Relaxed structures: ThCu2

The amount of Co in ThCu2 was varied, by putting it in place of one Cu atom in cells of 36, 18 and 9 atoms. In each cell the atoms and the lattice relaxed.

ThCu2 (P6/mmm), relaxed in SCAN (VASP):
{"group": "P6/mmm", "cell": {"a": 4.335, "c": 3.458}, "sites": [["Cu", "2d", "1/3", "2/3", 0.5], ["Th", "1a", 0, 0, 0]]}

Co substituting for Cu in ThCu2 (P6/mmm), 4.17% Co, relaxed in r2SCAN (our DFT code):
{"group": "P-6m2", "cell": {"a": 8.68, "c": 10.546}, "sites": [["Co", "1a", 0, 0, 0], ["Cu", "1e", "2/3", "1/3", 0], ["Cu", "2g", 0, 0, 0.3485], ["Cu", "2i", "2/3", "1/3", 0.3183], ["Cu", "3j", 0.1693, 0.3387, 0], ["Cu", "3j", 0.5011, 0.0021, 0], ["Cu", "6n", 0.1667, 0.3333, 0.3391], ["Cu", "6n", 0.5002, 0.0004, 0.3288], ["Th", "1d", "1/3", "2/3", 0.5], ["Th", "2h", "1/3", "2/3", 0.1672], ["Th", "3k", 0.3437, 0.1718, 0.5], ["Th", "6n", 0.3159, 0.158, 0.1646]]}

Co substituting for Cu in ThCu2 (P6/mmm), 4.17% Co, relaxed in PBEsol (our DFT code):
{"group": "P-6m2", "cell": {"a": 8.618, "c": 10.351}, "sites": [["Co", "1a", 0, 0, 0], ["Cu", "1e", "2/3", "1/3", 0], ["Cu", "2g", 0, 0, 0.3536], ["Cu", "2i", "2/3", "1/3", 0.3142], ["Cu", "3j", 0.1694, 0.3388, 0], ["Cu", "3j", 0.5012, 0.0024, 0], ["Cu", "6n", 0.1665, 0.333, 0.3406], ["Cu", "6n", 0.5003, 0.0006, 0.3274], ["Th", "1d", "1/3", "2/3", 0.5], ["Th", "2h", "1/3", "2/3", 0.1675], ["Th", "3k", 0.3471, 0.1736, 0.5], ["Th", "6n", 0.3149, 0.1574, 0.1651]]}

Co substituting for Cu in ThCu2 (P6/mmm), 8.33% Co, relaxed in r2SCAN (our DFT code):
{"group": "R32", "cell": {"a": 7.467, "c": 21.395}, "sites": [["Co", "3a", 0, 0, 0], ["Cu", "3b", 0, 0, 0.5], ["Cu", "6c", 0, 0, 0.1714], ["Cu", "6c", 0, 0, 0.3318], ["Cu", "9d", 0, 0.3409, 0], ["Cu", "9e", 0, 0.3314, 0.5], ["Th", "18f", 0.002, 0.6836, 0.0821]]}

Co substituting for Cu in ThCu2 (P6/mmm), 8.33% Co, relaxed in PBEsol (our DFT code):
{"group": "R32", "cell": {"a": 7.418, "c": 20.959}, "sites": [["Co", "3a", 0, 0, 0], ["Cu", "3b", 0, 0, 0.5], ["Cu", "6c", 0, 0, 0.1728], ["Cu", "6c", 0, 0, 0.3308], ["Cu", "9d", 0, 0.3409, 0], ["Cu", "9e", 0, 0.3318, 0.5], ["Th", "18f", 0.0031, 0.6839, 0.0824]]}

Co substituting for Cu in ThCu2 (P6/mmm), 16.7% Co, relaxed in r2SCAN (our DFT code):
{"group": "R32", "cell": {"a": 7.383, "c": 10.869}, "sites": [["Co", "3b", 0, 0, 0.5], ["Cu", "6c", 0, 0, 0.1565], ["Cu", "9e", 0, 0.3355, 0.5], ["Th", "9d", 0, 0.6519, 0]]}

Co substituting for Cu in ThCu2 (P6/mmm), 16.7% Co, relaxed in PBEsol (our DFT code):
{"group": "R32", "cell": {"a": 7.334, "c": 10.659}, "sites": [["Co", "3b", 0, 0, 0.5], ["Cu", "6c", 0, 0, 0.1525], ["Cu", "9e", 0, 0.3368, 0.5], ["Th", "9d", 0, 0.6503, 0]]}

Co substituting for Cu in ThCu2 (P6/mmm), 16.7% Co, relaxed in SCAN (VASP):
{"group": "R32", "cell": {"a": 7.338, "c": 10.812}, "sites": [["Co", "3b", 0, 0, 0.5], ["Cu", "6c", 0, 0, 0.1548], ["Cu", "9e", 0, 0.3355, 0.5], ["Th", "9d", 0, 0.6513, 0]]}
